Trigonal Mg4S3Te from first principles

This crystal was modelled from Cd4S3Te (R3m) by replacing Cd by Zn, then replacing Zn by Mg.

Method
We optimised the atoms and lattice with plane-wave r2SCAN in our DFT code, keeping the symmetry. We then ran the hybrid HSE06 (VASP) on the result. For comparison we relaxed it with PBEsol (our DFT code).

Computing times, on virtual CPUs of a shared AMD EPYC server
Method | k-points | One run
r2SCAN (our DFT code) | 7×7×7 | 91 s on 1 CPU
PBEsol (our DFT code) | 7×7×7 | 57 s on 1 CPU
HSE06 (VASP) | 4×4×4 | not given
Hartree-Fock (our DFT code) | 4×4×4 | 1.9 min on 2 CPUs
One run is the wall time to compute the 8-atom cell from scratch, at fixed geometry with those k-points, plus any analysis of its bands, orbitals and charges, which differs between methods. Semilocal runs correct the energies, forces and stresses of Hartree-Fock (our DFT code) for a coarse k-mesh, and a single run's time leaves them out.

Spin-orbit coupling is left out of the properties listed below, though the crystal holds Te. The formation energy's elemental references include the S8 molecule.

Structure
data_Mg4S3Te
_symmetry_space_group_name_H-M 'R3m'
_symmetry_Int_Tables_number 160
_cell_length_a 4.135
_cell_length_b 4.135
_cell_length_c 40.776
_cell_angle_alpha 90
_cell_angle_beta 90
_cell_angle_gamma 120
loop_
_atom_site_label
_atom_site_fract_x
_atom_site_fract_y
_atom_site_fract_z
S1 0 0 0.9391
S2 0 0 0.4492
S3 0 0 0.1942
Mg1 0 0 0.9992
Mg2 0 0 0.7644
Mg3 0 0 0.5093
Mg4 0 0 0.2543
Te1 0 0 0.6962

Properties
Band gap (eV): r2SCAN gives 1.85, HSE06 gives 2.10, PBEsol gives 1.15
Formation energy (eV/atom): r2SCAN gives −1.461, PBEsol gives −1.228
Volume per atom (Å³): r2SCAN gives 25.16, PBEsol gives 24.94
Bulk modulus (GPa): PBEsol gives 50
Harmonic-mean electron mass (m_e): r2SCAN gives 0.266, PBEsol gives 0.234

In r2SCAN the gap is direct; the valence edge is mainly Te p; the conduction edge is mainly Mg s and S s. Hartree-Fock typically makes a semiconductor's gap 5.9 eV too wide. Hartree-Fock in our DFT code disagrees on the band gap, giving 7.67 eV.

Stability
At 0 K, r2SCAN finds no imaginary vibration at the zone centre.